Relaxed structures from a DFT study of Cr on In's site in ZnInGaO4 (R3m)

They can include metastable forms and reference structures, such as a clean host or a free molecule. Learned potentials proposed many of the starting structures, and made any amorphous part.

A periodic cell (CrGa9In8O36Zn9, charge +2, net moment 1 μB), relaxed in HSE06:
63
Lattice="-4.966 -8.6013 0 4.966 -8.6013 0 -1.6553 -4.7785 8.5883" pbc="T T T"
Zn -0.01 -5.732 0.001
Zn 0.03 -11.502 0.16
O 0.009 -15.256 0.529
O -3.293 -9.573 0.526
O 0.007 -9.552 0.541
O 3.282 -9.584 0.531
O 1.711 -12.456 0.626
O -1.669 -12.448 0.552
O -1.675 -6.683 0.566
O 1.669 -6.705 0.555
O -0.017 -3.815 0.571
O -0.002 -17.205 2.389
O 0.004 -11.479 2.435
Ga 0.002 -15.326 2.508
Ga -1.662 -12.426 2.51
Ga -0.013 -9.564 2.5
Ga -3.33 -9.55 2.497
Ga 3.336 -9.538 2.509
O -1.673 -8.611 2.549
Ga -1.664 -6.699 2.539
Ga 1.663 -6.699 2.514
Ga 0.002 -3.812 2.544
O -1.634 -14.355 2.607
O 1.63 -14.363 2.623
Ga 1.669 -12.431 2.565
O -3.312 -11.452 2.558
O 3.322 -11.426 2.628
O 1.67 -8.621 2.609
O 0.007 -5.739 2.555
O -0.044 -9.613 4.444
O -3.287 -15.315 4.526
O -4.963 -12.406 4.53
O -1.634 -12.388 4.454
O 1.635 -12.408 4.491
O -3.472 -9.468 4.519
O -1.666 -6.708 4.527
O -1.474 -17.983 4.574
O -0.034 -15.54 4.557
In -1.642 -14.307 5.406
In 1.597 -8.645 5.382
In 1.65 -14.347 5.491
In -3.298 -11.454 5.51
In 3.318 -11.447 5.5
In -1.667 -8.626 5.509
Cr 0.086 -17.232 5.619
In -0.004 -11.478 5.57
In -0.002 -5.734 5.595
O -0.01 -13.452 6.542
O 1.699 -10.465 6.54
O -4.918 -10.262 6.539
O -3.485 -7.804 6.544
O -3.268 -13.38 6.57
O -1.669 -10.509 6.591
O 0.017 -7.69 6.569
O -1.681 -4.761 6.593
O -1.293 -16.42 6.678
Zn -3.312 -13.375 8.55
Zn 0 -13.393 8.534
Zn 1.66 -10.516 8.534
Zn 0.003 -19.094 8.571
Zn 1.643 -16.261 8.579
Zn 3.307 -13.38 8.581
Zn -0.007 -7.656 8.552

A periodic cell (CrGa9In8O36Zn9, charge +2, net moment 1 μB), relaxed in DD-RSH-CAM:
63
Lattice="-4.966 -8.6013 0 4.966 -8.6013 0 -1.6553 -4.7785 8.5883" pbc="T T T"
Zn 4.963 -8.603 0.008
Zn -3.292 -5.714 0
Zn -1.666 -2.899 0.004
Zn 0.027 -11.488 0.29
O 0.013 -15.251 0.536
O -3.292 -9.571 0.543
O 3.28 -9.594 0.536
O -1.665 -12.443 0.556
O 1.69 -12.449 0.634
O 0.008 -9.545 0.555
O -1.66 -6.679 0.582
O 1.678 -6.706 0.565
O -0.014 -3.83 0.581
O -0.011 -17.198 2.379
Ga 0.008 -15.326 2.512
Ga -1.673 -12.418 2.508
O -3.318 -11.458 2.539
O 0.005 -11.474 2.451
Ga -3.336 -9.545 2.52
Ga -0.017 -9.549 2.508
Ga 3.343 -9.55 2.513
O -1.67 -8.604 2.539
Ga -1.654 -6.7 2.545
Ga 1.679 -6.706 2.516
Ga 0.007 -3.823 2.544
O 1.637 -14.363 2.605
O -1.629 -14.347 2.611
Ga 1.674 -12.438 2.579
O 3.322 -11.444 2.601
O 1.675 -8.622 2.61
O 0.028 -5.753 2.578
O -1.641 -12.351 4.436
O -0.058 -9.61 4.436
O -4.959 -12.414 4.523
O 1.635 -12.415 4.494
O -3.482 -9.461 4.489
O -1.663 -6.706 4.524
O -1.469 -18.039 4.558
O -0.012 -15.518 4.561
O -3.237 -15.336 4.553
In -1.637 -14.238 5.364
In 1.579 -8.67 5.365
In 1.646 -14.358 5.498
In 3.324 -11.451 5.499
In -3.316 -11.414 5.486
In -1.706 -8.628 5.485
In -0.006 -11.467 5.565
In 0.002 -5.737 5.595
Cr -0.045 -17.177 5.701
O -3.268 -13.362 6.549
O -0.027 -13.434 6.525
O 1.687 -10.465 6.525
O -4.912 -10.25 6.527
O -3.515 -7.827 6.528
O 0.004 -7.694 6.549
O -1.173 -16.531 6.608
O -1.673 -10.504 6.569
O -1.682 -4.765 6.585
Zn 0.005 -13.394 8.534
Zn 1.667 -10.515 8.534
Zn -3.316 -13.369 8.551
Zn -1.656 -10.516 8.576
Zn -0.014 -7.651 8.551
